Relaxed structures: K2SrZn2S4

In K2SrZn2S4, one S atom in 24 (3-fold site) was replaced by O, Se or Sb. All runs used one cell of 54 atoms, in which the atoms and the lattice relaxed.

O substituting for S (3-fold site) in K2SrZn2S4 (C2/m), 1 in 24, relaxed in HSE06:
54
Lattice="4.6204 6.0442 7.3048 -4.6204 6.0442 -7.3048 -11.093 6.0442 7.4152" pbc="T T T"
K -4.64 6.044 -3.056
S -6.727 8.076 -1.688
S -10.669 10.048 -1.167
S -2.833 4.02 -1.099
S -2.833 8.068 -1.099
Zn -12.884 10.205 -0.256
Zn -5.054 4.007 -0.13
Zn -5.054 8.082 -0.13
Sr -7.868 6.044 0.078
Sr -7.883 10.099 0.087
Sr -15.49 12.088 0.21
Zn -10.811 12.088 0.235
Zn -2.794 6.044 0.278
Zn -2.748 10.103 0.279
O -12.798 12.088 0.544
S -5.022 6.044 1.234
S -5.002 10.086 1.244
S -1.077 1.996 1.838
S -1.12 6.044 1.824
S -9.014 8.068 1.847
S -1.077 10.093 1.838
S -9.198 12.088 1.842
K -3.324 4.029 3.303
K -3.324 8.059 3.303
K -11.198 10.021 3.337
K -3.34 12.088 3.296
K -11.198 14.156 3.337
K 0.093 4.034 4.137
K -7.776 6.044 4.095
K 0.093 8.054 4.137
K -7.796 10.081 4.161
K -7.796 14.095 4.161
S -2.077 6.044 5.606
S -10.01 8.063 5.592
S -2.106 10.056 5.617
S -9.962 12.088 5.639
S -10.01 16.113 5.592
S -6.048 8.084 6.138
S 1.835 6.044 6.201
S -6.08 12.088 6.213
Zn -8.264 7.927 7.049
Zn -0.396 6.044 7.145
Zn -8.284 12.088 7.186
Sr -3.262 8.034 7.392
Sr -11.074 10.065 7.438
Sr -11.074 14.111 7.438
Zn 1.873 8.029 7.584
Zn -6.046 10.05 7.57
Zn -6.046 14.126 7.57
S -0.381 8.047 8.548
S -8.252 9.992 8.526
S -8.252 14.185 8.526
S -4.394 10.064 9.152
K -6.609 12.088 10.635

O substituting for S (3-fold site) in K2SrZn2S4 (C2/m), 1 in 24, relaxed in PBEsol:
54
Lattice="4.5921 5.956 7.2236 -4.5921 5.956 -7.2236 -10.8467 5.956 7.22" pbc="T T T"
K -4.555 5.956 -3.046
S -6.605 7.96 -1.735
S -10.467 9.903 -1.247
S -2.772 3.96 -1.129
S -2.772 7.952 -1.129
Zn -12.662 10.029 -0.34
Zn -4.973 3.948 -0.16
Zn -4.973 7.964 -0.16
Sr 0.014 3.963 0.021
Sr -7.728 5.956 0.025
Sr 0.014 7.949 0.021
Sr -7.74 9.954 0.034
Sr -15.197 11.912 0.116
Zn -2.741 5.956 0.244
Zn -2.691 9.958 0.248
Zn -10.614 11.912 0.152
O -12.599 11.912 0.484
S -4.947 5.956 1.201
S -4.926 9.939 1.21
S -1.071 1.97 1.832
S -1.112 5.956 1.813
S -8.868 7.95 1.784
S -1.071 9.942 1.832
S -9.046 11.912 1.775
K -3.262 3.969 3.23
K -3.262 7.943 3.23
K -11.02 9.883 3.21
K -3.274 11.912 3.228
K -11.02 13.941 3.21
K -7.599 5.956 3.984
K -7.614 9.934 4.027
K -7.614 13.89 4.027
K 0.142 3.977 4.067
K 0.142 7.935 4.067
S -9.778 7.946 5.407
S -9.729 11.912 5.449
S -9.778 15.878 5.407
S -1.975 5.956 5.474
S -2.013 9.908 5.489
S -5.875 7.966 5.976
S -5.904 11.912 6.043
S 1.882 5.956 6.091
Zn -8.07 7.839 6.884
Zn -0.333 5.956 7.031
Zn -8.092 11.912 7.014
Sr -3.148 7.914 7.257
Zn -5.875 9.909 7.4
Zn -5.875 13.916 7.4
Zn 1.901 7.91 7.471
S -0.334 7.929 8.433
S -8.066 9.851 8.353
S -8.066 13.973 8.353
S -4.276 9.918 9.007
K -6.439 11.912 10.431

O substituting for S (3-fold site) in K2SrZn2S4 (C2/m), 1 in 24, relaxed in r2SCAN:
54
Lattice="4.6159 6.0206 7.2828 -4.6159 6.0206 -7.2828 -10.9984 6.0206 7.3399" pbc="T T T"
K -4.604 6.021 -3.061
S -6.673 8.046 -1.712
S -10.597 10.008 -1.208
S -2.812 4.004 -1.11
S -2.812 8.038 -1.11
Zn -12.802 10.156 -0.304
Zn -5.025 3.991 -0.145
Zn -5.025 8.051 -0.145
Sr -7.818 6.021 0.055
Sr -7.83 10.06 0.062
Sr -15.379 12.041 0.17
Zn -10.739 12.041 0.197
Zn -2.775 6.021 0.268
Zn -2.726 10.066 0.27
O -12.722 12.041 0.507
S -4.993 6.021 1.219
S -4.973 10.046 1.228
S -1.085 1.99 1.843
S -1.126 6.021 1.824
S -8.974 8.037 1.821
S -1.085 10.051 1.843
S -9.155 12.041 1.813
K -3.308 4.013 3.284
K -3.308 8.028 3.284
K -11.15 9.991 3.289
K -3.322 12.041 3.282
K -11.15 14.091 3.289
K -7.701 6.021 4.047
K 0.126 4.021 4.109
K 0.126 8.021 4.109
K -7.72 10.043 4.096
K -7.72 14.039 4.096
S -9.911 8.031 5.516
S -9.911 16.051 5.516
S -2.021 6.021 5.557
S -2.057 10.016 5.57
S -9.863 12.041 5.56
S -5.981 8.053 6.075
S -6.012 12.041 6.149
S 1.861 6.021 6.171
Zn -8.186 7.906 6.979
Zn -0.366 6.021 7.107
Zn -8.209 12.041 7.115
Sr -3.214 8.001 7.345
Sr -10.981 10.026 7.362
Sr -10.981 14.056 7.362
Zn -5.979 10.013 7.508
Zn -5.979 14.07 7.508
Zn 1.89 7.996 7.553
S -0.358 8.015 8.511
S -8.177 9.956 8.461
S -8.177 14.126 8.461
S -4.358 10.024 9.104
K -6.55 12.041 10.566

Se substituting for S (3-fold site) in K2SrZn2S4 (C2/m), 1 in 24, relaxed in HSE06:
54
Lattice="4.7064 6.0741 7.3152 -4.7064 6.0741 -7.3152 -11.1486 6.0741 7.3321" pbc="T T T"
K -4.569 6.074 -3.264
S -6.767 8.097 -1.775
S -2.868 4.051 -1.167
S -2.868 8.097 -1.167
S -10.799 10.128 -1.14
Zn -5.1 4.053 -0.216
Zn -5.1 8.095 -0.216
Zn -13.032 10.086 -0.189
Sr -0.005 4.052 -0.002
Sr -7.923 6.074 0.001
Sr -0.005 8.096 -0.002
Sr -7.925 10.119 0.001
Zn -2.834 6.074 0.21
Zn -2.845 10.118 0.208
Zn -10.736 12.148 0.235
S -5.065 6.074 1.166
S -5.073 10.122 1.166
Se -13.048 12.148 1.331
S -1.174 2.026 1.76
S -1.165 6.074 1.769
S -9.079 8.095 1.78
S -1.174 10.122 1.761
S -9.058 12.148 1.781
K -3.331 4.049 3.232
K -3.331 8.099 3.232
K -3.322 12.148 3.234
K -11.218 10.099 3.277
K -11.218 14.198 3.277
K 0.109 4.045 4.075
K -7.816 6.074 4.102
K 0.109 8.103 4.075
K -7.793 10.127 4.083
K -7.793 14.169 4.083
S -2.07 6.074 5.542
S -2.06 10.125 5.54
S -9.983 8.101 5.559
S -9.983 12.148 5.557
S -9.983 16.195 5.559
S 1.822 6.074 6.143
S -6.092 8.094 6.176
S -6.08 12.148 6.159
Zn -0.405 6.074 7.105
Zn -8.325 8.136 7.126
Zn -8.318 12.148 7.115
Sr 4.659 6.074 7.283
Sr -3.219 8.103 7.316
Zn 1.861 8.104 7.524
Zn -6.048 10.129 7.545
Zn -6.048 14.167 7.545
S -0.366 8.1 8.481
S -8.282 10.143 8.5
S -8.282 14.153 8.5
S -4.373 10.127 9.095
K -6.542 12.148 10.554

Se substituting for S (3-fold site) in K2SrZn2S4 (C2/m), 1 in 24, relaxed in PBEsol:
54
Lattice="4.6776 5.9835 7.2356 -4.6776 5.9835 -7.2356 -10.8959 5.9835 7.1335" pbc="T T T"
K -4.501 5.984 -3.247
S -6.636 7.977 -1.826
S -2.801 3.99 -1.195
S -2.801 7.977 -1.195
S -10.591 9.976 -1.228
Zn -12.805 9.935 -0.28
Zn -5.015 3.992 -0.244
Zn -5.015 7.975 -0.244
Sr -7.782 5.984 -0.059
Sr -7.785 9.969 -0.059
Sr -0.004 3.991 -0.001
Sr -0.004 7.976 -0.001
Zn -10.54 11.967 0.144
Zn -2.777 5.984 0.18
Zn -2.788 9.967 0.179
S -4.99 5.984 1.134
S -4.998 9.971 1.134
Se -12.831 11.967 1.235
S -8.927 7.974 1.712
S -8.908 11.967 1.715
S -1.161 1.994 1.753
S -1.153 5.984 1.761
S -1.161 9.973 1.753
K -11.019 9.948 3.15
K -11.019 13.986 3.15
K -3.272 3.989 3.165
K -3.272 7.978 3.165
K -3.269 11.967 3.166
K 0.162 3.985 4.003
K -7.62 5.984 3.969
K 0.162 7.982 4.003
K -7.602 9.976 3.954
K -7.602 13.958 3.954
S -1.969 5.984 5.411
S -9.74 7.981 5.367
S -1.958 9.973 5.409
S -9.74 11.967 5.366
S -9.74 15.953 5.367
S 1.857 5.984 6.036
S -5.914 7.974 6.008
S -5.902 11.967 5.993
Zn -8.121 11.967 6.947
Zn -0.35 5.984 6.996
Zn -8.127 8.015 6.955
Sr 4.631 5.984 7.202
Sr -3.107 7.982 7.177
Zn 1.889 7.984 7.415
Zn -5.88 9.978 7.376
Zn -5.88 13.956 7.376
S -8.095 9.992 8.33
S -8.095 13.942 8.33
S -0.32 7.979 8.37
S -4.249 9.977 8.947
K -6.37 11.967 10.347

Se substituting for S (3-fold site) in K2SrZn2S4 (C2/m), 1 in 24, relaxed in r2SCAN:
54
Lattice="4.7042 6.0498 7.2918 -4.7042 6.0498 -7.2918 -11.0496 6.0498 7.2482" pbc="T T T"
K -4.54 6.05 -3.269
S -6.709 8.065 -1.805
S -2.844 4.035 -1.181
S -2.844 8.065 -1.181
S -10.724 10.087 -1.184
Zn -5.07 4.036 -0.234
Zn -5.07 8.063 -0.234
Zn -12.95 10.045 -0.239
Sr -0.005 4.036 -0.001
Sr -7.872 6.05 -0.03
Sr -0.005 8.064 -0.001
Sr -7.875 10.079 -0.029
Zn -2.813 6.05 0.198
Zn -2.824 10.077 0.197
Zn -10.665 12.1 0.192
S -5.037 6.05 1.149
S -5.045 10.082 1.149
Se -12.969 12.1 1.282
S -9.036 8.062 1.749
S -1.181 2.017 1.761
S -1.172 6.05 1.769
S -1.181 10.082 1.761
S -9.015 12.1 1.752
K -3.319 4.033 3.214
K -3.319 8.067 3.214
K -11.155 10.057 3.228
K -3.314 12.1 3.215
K -11.155 14.142 3.228
K 0.145 4.029 4.039
K -7.728 6.05 4.036
K 0.145 8.071 4.039
K -7.709 10.086 4.019
K -7.709 14.113 4.019
S -2.014 6.05 5.488
S -9.876 8.069 5.475
S -2.004 10.084 5.487
S -9.877 12.1 5.473
S -9.876 16.131 5.475
S 1.842 6.05 6.106
S -6.02 8.063 6.108
S -6.008 12.1 6.092
Zn -8.24 12.1 7.043
Zn -0.377 6.05 7.062
Zn -8.246 8.104 7.053
Sr 4.659 6.05 7.26
Sr -3.171 8.07 7.262
Zn 1.88 8.072 7.489
Zn -5.979 10.089 7.479
Zn -5.979 14.11 7.479
S -0.341 8.068 8.441
S -8.206 10.103 8.429
S -8.206 14.096 8.429
S -4.331 10.087 9.041
K -6.482 12.1 10.483

Sb substituting for S (3-fold site) in K2SrZn2S4 (C2/m), 1 in 24, spin-polarized, relaxed in HSE06:
54
Lattice="4.7732 6.1002 7.3677 -4.7732 6.1002 -7.3677 -11.0625 6.1002 7.228" pbc="T T T"
K -4.632 6.1 -3.262
S -6.745 8.142 -1.826
S -10.729 10.127 -1.372
S -2.86 4.065 -1.172
S -2.86 8.135 -1.172
Zn -12.949 10.134 -0.278
Zn -5.099 4.068 -0.242
Zn -5.099 8.132 -0.242
Sr -7.904 6.1 -0.086
Sr -7.938 10.165 -0.084
Zn -2.821 6.1 0.197
Zn -2.87 10.146 0.196
S -5.067 6.1 1.131
S -5.104 10.172 1.14
Sb -13.061 12.2 1.445
S -9.242 12.2 1.625
S -1.197 2.027 1.743
S -9.079 8.127 1.666
S -1.197 10.173 1.743
S -1.159 6.1 1.766
K -3.331 4.067 3.238
K -3.331 8.134 3.238
K -3.322 12.2 3.234
K -11.145 10.017 3.272
K -11.145 14.384 3.272
K -7.748 6.1 3.992
K -7.711 10.166 3.988
K -7.711 14.235 3.988
K 0.152 4.051 4.074
K 0.152 8.15 4.074
S -1.997 6.1 5.543
S -9.842 8.122 5.501
S -1.972 10.159 5.541
S -9.88 12.2 5.452
S -9.842 16.279 5.501
S -5.956 8.173 5.996
S -5.954 12.2 6.046
S 1.863 6.1 6.169
Zn -8.212 12.2 7.011
Zn -0.354 6.1 7.13
Zn -8.176 8.167 7.09
Sr -11.038 10.167 7.246
Sr -11.038 14.234 7.246
Zn -5.981 6.1 7.273
Sr 4.622 6.1 7.275
Sr -3.165 8.136 7.284
Zn -5.95 10.181 7.438
Zn -5.95 14.22 7.438
Zn 1.903 8.155 7.563
S -8.166 10.232 8.4
S -8.166 14.169 8.4
S -0.331 8.128 8.507
S -4.305 10.174 9.033
K -6.422 12.2 10.456

Sb substituting for S (3-fold site) in K2SrZn2S4 (C2/m), 1 in 24, spin-polarized, relaxed in PBEsol:
54
Lattice="4.7362 6.0092 7.2865 -4.7362 6.0092 -7.2865 -10.796 6.0092 7.0312" pbc="T T T"
K -4.558 6.009 -3.231
S -6.61 8.025 -1.872
S -10.503 9.968 -1.471
S -2.787 4.003 -1.197
S -2.787 8.016 -1.197
Zn -12.706 9.998 -0.367
Zn -5.008 4.002 -0.268
Zn -5.008 8.016 -0.268
Sr -7.758 6.009 -0.142
Sr -7.788 10.017 -0.139
Zn -2.757 6.009 0.168
Zn -2.8 10 0.168
S -4.983 6.009 1.097
S -5.017 10.023 1.111
Sb -12.792 12.018 1.345
S -8.917 8.009 1.599
S -9.111 12.018 1.553
S -1.175 1.992 1.741
S -1.175 10.026 1.741
S -1.144 6.009 1.761
K -3.267 4.006 3.173
K -3.267 8.013 3.173
K -10.957 9.858 3.164
K -3.268 12.018 3.173
K -10.957 14.179 3.164
K -7.537 6.009 3.851
K -7.519 10.015 3.857
K -7.519 14.022 3.857
K 0.216 3.99 3.995
K 0.216 8.029 3.995
S -9.585 8.005 5.303
S -9.632 12.018 5.261
S -9.585 16.032 5.303
S -1.889 6.009 5.412
S -1.874 10.003 5.415
S -5.767 8.059 5.815
S -5.775 12.018 5.882
S 1.905 6.009 6.064
Zn -8.008 12.019 6.843
Zn -7.97 8.03 6.92
Zn -0.295 6.009 7.021
Sr -10.768 10.013 7.05
Sr -10.768 14.024 7.05
Zn -5.822 6.009 7.083
Sr -3.052 8.011 7.148
Sr 4.621 6.009 7.203
Zn -5.78 10.022 7.267
Zn -5.78 14.015 7.267
Zn 1.936 8.027 7.454
S -7.974 10.075 8.227
S -7.974 13.962 8.227
S -0.281 8.005 8.397
S -4.181 10.019 8.885
K -6.253 12.018 10.259

Sb substituting for S (3-fold site) in K2SrZn2S4 (C2/m), 1 in 24, spin-polarized, relaxed in r2SCAN:
54
Lattice="4.753 6.0742 7.3306 -4.753 6.0742 -7.3306 -10.9848 6.0742 7.1716" pbc="T T T"
K -4.607 6.074 -3.243
S -6.695 8.109 -1.838
S -10.658 10.083 -1.388
S -2.839 4.047 -1.178
S -2.839 8.101 -1.178
Zn -12.87 10.1 -0.29
Zn -5.07 4.049 -0.25
Zn -5.07 8.1 -0.25
Sr -7.857 6.074 -0.096
Sr -7.889 10.124 -0.093
Zn -10.697 12.148 -0.103
Zn -2.799 6.074 0.193
Zn -2.847 10.103 0.193
S -5.036 6.074 1.122
S -5.072 10.13 1.134
Sb -12.98 12.148 1.423
S -9.198 12.148 1.621
S -1.199 2.017 1.748
S -9.033 8.093 1.658
S -1.199 10.132 1.748
S -1.162 6.074 1.769
K -3.323 4.049 3.222
K -3.323 8.099 3.222
K -3.322 12.148 3.22
K -11.095 9.967 3.251
K -11.095 14.33 3.251
K -7.667 6.074 3.947
K -7.649 10.125 3.943
K -7.649 14.172 3.943
K 0.18 4.033 4.038
K 0.18 8.116 4.038
S -9.756 8.088 5.44
S -9.803 12.148 5.392
S -9.756 16.209 5.44
S -1.962 6.074 5.492
S -1.942 10.113 5.493
S -5.905 8.14 5.942
S -5.908 12.148 5.994
S 1.864 6.074 6.126
Zn -8.117 8.123 7.041
Zn -8.157 12.148 6.957
Zn -0.344 6.074 7.084
Sr 4.614 6.074 7.241
Sr -3.136 8.099 7.238
Sr -10.959 10.122 7.19
Sr -10.959 14.175 7.19
Zn -5.902 10.137 7.386
Zn -5.902 14.16 7.386
Zn 1.906 8.119 7.523
S -8.109 10.188 8.345
S -8.109 14.109 8.345
S -0.319 8.093 8.465
S -4.28 10.13 8.989
K -6.384 12.148 10.405
